Magnetic moments of RuV3O9 (C2/c)

The starting structure is that of RuP3O9 (C2/c), with P replaced by V.

Method
VASP relaxed the atoms and the lattice in PBE+U, with PBE PAW potentials (O, V_pv, Ru_pv), a 520 eV cutoff, Gaussian smearing of 0.05 eV, U = 3.25 eV on V d and 4×4×3 k-points along the computed cell's own vectors. r2SCAN was run once at that geometry, with no U, from the same starting spins. The spins are collinear and spin–orbit coupling is left out, so no moment has an orbital part. An atom's moment is the part within a sphere round it, so the atoms' moments needn't add up to the cell's. In a test, a search of spin orders like the one below ended with antiparallel spins for three in four known antiferromagnets, and with parallel ones for seven in eight ferromagnets.

Computing times, on virtual CPUs of a shared server
Method | k-points | Work | Runs | Total CPU time
PBE+U (VASP) | 4×4×3 | 1 cell of 26 atoms, relaxed | 4 | 6.1 h
r2SCAN (VASP) | 4×4×3 | 1 cell of 26 atoms, fixed geometry | 1 | 2.6 h
A total includes any relaxation, mostly from another method's geometry, and further runs for band edges, spin states, other properties or references, whose cells and meshes can differ.

In a metal, r2SCAN tends to overstate moments. The PBE+U formation energy is against the pure elements, each relaxed by the same method but with no U on V. It includes the fitted corrections of Wang et al. (2021) that the Materials Project uses: −0.687 eV for each O and −1.700 eV for each V. In a test on known compounds, such values lay typically 0.05 eV per atom from measured enthalpies, and over 0.18 in one case of ten. It doesn't show whether the crystal is stable against other compounds.

Structure
The crystal is monoclinic, C2/c (No. 15), with a = 14.426 Å, b = 7.065 Å, c = 10.290 Å, β = 126.2°. These and the sites are of the conventional cell, and the computed one has 26 atoms.

Element | Site | Position | Spin moment in PBE+U (μB) | Spin moment in r2SCAN (μB)
O | 8f | 0.3953, 0.3869, 0.0933 | 0.04 | 0.05
O | 8f | 0.3326, 0.0413, 0.1575 | 0.04 | 0.04
O | 8f | 0.2282, 0.3719, 0.1544 | 0.03 | 0.04
O | 8f | 0.0699, 0.1729, 0.1921 | 0.01 | 0.01
O | 4b | 0, 1/2, 0 | 0.01 | 0.01
V | 8f | 0.1223, 0.3997, 0.1801 | −0.05 | −0.09
V | 4e | 0, 0.0238, 1/4 | −0.02 | −0.07
Ru | 4c | 1/4, 1/4, 0 | 0.78 | 0.88

Results
Net spin moment of the 26-atom cell: PBE+U gives 2.00 μB, r2SCAN gives 2.00 μB
Formation energy: PBE+U gives −2.126 eV/atom
Volume: PBE+U gives 16.28 Å³ per atom

In PBE+U the state given has parallel spins, and no gap or one of under 0.1 eV. Its spins started with sizes of 3 μB on V and 2 μB on Ru. The crystal was first relaxed from a start with parallel spins, and one other pattern of signs was then tried at that geometry. The first state is the one given. The other had antiparallel spins that cancel, and lay 42 meV per atom of Ru above it. An order that wasn't tried may lie lower. The relaxation kept the symmetry of the atoms and their starting spins. Any distortions of under 0.02 Å were then averaged out.